Relaxed structures: Ni3S4

One point defect at a time was put into Ni3S4: S vacancy; Ni vacancy (6-fold site). The perfect cell has 28 atoms. Its lattice was held, and the atoms relaxed.

A neutral S vacancy in Ni3S4 (Fd-3m), 28-atom cell, relaxed in PBEsol:
27
Lattice="3.2903 3.2903 -4.6534 3.2903 3.2903 4.6534 6.5809 -6.5809 0" pbc="T T T"
Ni 3.287 3.247 -4.62
S 5.101 0.048 -3.642
Ni 6.582 -1.637 -3.497
S 8.095 -3.297 -3.392
Ni 6.618 1.612 -3.41
Ni 3.315 0.354 -2.594
Ni 9.858 -0.003 -2.316
S 6.613 -4.896 -1.214
S 6.5 -1.777 -1.232
S 6.544 1.695 -1.173
Ni 8.204 3.198 -1.167
Ni 4.956 3.291 -1.178
Ni 4.959 -3.377 -1.119
Ni 8.196 -3.289 -1.144
S 9.86 -1.757 -1.076
S 3.292 1.786 -1.089
Ni 6.584 -0.032 0.02
S 4.811 -3.272 1.067
S 8.324 -3.297 1.099
S 4.814 3.307 1.063
Ni 9.842 -1.643 1.184
S 1.818 -0.043 1.209
Ni 3.29 1.656 1.156
S 4.817 -0.016 1.258
S 8.3 0.024 1.314
S 3.366 1.505 3.398
S 6.577 -1.506 3.566

A neutral Ni vacancy (6-fold site) in Ni3S4 (Fd-3m), 28-atom cell, relaxed in PBEsol:
27
Lattice="3.2903 3.2903 -4.6534 3.2903 3.2903 4.6534 6.5809 -6.5809 0" pbc="T T T"
S 5.029 0.064 -3.547
S 8.097 -3.267 -3.413
Ni 6.608 -1.541 -3.437
Ni 9.916 0.023 -2.278
S 6.606 1.701 -1.279
Ni 4.937 3.214 -1.257
S 6.559 -4.804 -1.239
Ni 8.226 -3.291 -1.163
S 6.606 -1.711 -1.192
Ni 4.934 -3.215 -1.07
S 9.893 -1.777 -1.088
S 3.265 1.711 -1.134
S 3.265 -1.701 -1.048
Ni 6.615 0.049 0.056
S 4.792 3.239 1.025
S 8.356 -3.314 1.087
S 1.718 -0.099 1.145
Ni 3.263 1.54 1.111
S 4.863 -3.192 1.182
Ni 9.871 -1.645 1.163
S 4.842 -0.064 1.22
S 8.37 0.051 1.301
Ni 6.547 3.241 2.27
S 3.262 1.479 3.352
Ni 4.936 0 3.49
S 6.609 -1.479 3.628
Ni 9.827 -3.313 4.604
